Relaxed structures: RuNiAl2

In RuNiAl2, every Ni atom was replaced by Ti, Co or Rh. Each began in the structure of RuNiAl2, and the atoms and the lattice relaxed within its symmetry.

RuNiAl2 (Fm-3m), relaxed in PBEsol (VASP):
{"group": "Fm-3m", "cell": {"a": 5.841}, "sites": [["Al", "8c", 0.25, 0.25, 0.25], ["Ni", "4a", 0, 0, 0], ["Ru", "4b", 0, 0, 0.5]]}

RuTiAl2 (Fm-3m), spin-polarized, unstable to distortion according to a learned potential, relaxed in PBE (GPAW):
{"group": "Fm-3m", "cell": {"a": 6.179}, "sites": [["Al", "8c", 0.25, 0.25, 0.25], ["Ru", "4b", 0, 0, 0.5], ["Ti", "4a", 0, 0, 0]]}

RuCoAl2 (Fm-3m), relaxed in PBEsol (VASP):
{"group": "Fm-3m", "cell": {"a": 5.813}, "sites": [["Al", "8c", 0.25, 0.25, 0.25], ["Co", "4a", 0, 0, 0], ["Ru", "4b", 0, 0, 0.5]]}

RuRhAl2 (Fm-3m), relaxed in PBEsol (VASP):
{"group": "Fm-3m", "cell": {"a": 5.94}, "sites": [["Al", "8c", 0.25, 0.25, 0.25], ["Rh", "4a", 0, 0, 0], ["Ru", "4b", 0, 0, 0.5]]}

RuTiAl2 (Fm-3m), held on the lattice of RuNiAl2, spin-polarized, relaxed in PBEsol (VASP):
{"group": "Fm-3m", "cell": {"a": 5.841}, "sites": [["Al", "8c", 0.25, 0.25, 0.25], ["Ru", "4b", 0, 0, 0.5], ["Ti", "4a", 0, 0, 0]]}

RuTiAl2 (Fm-3m), held on the lattice of RuNiAl2, spin-polarized, relaxed in PBE (GPAW):
{"group": "Fm-3m", "cell": {"a": 5.905}, "sites": [["Al", "8c", 0.25, 0.25, 0.25], ["Ru", "4b", 0, 0, 0.5], ["Ti", "4a", 0, 0, 0]]}
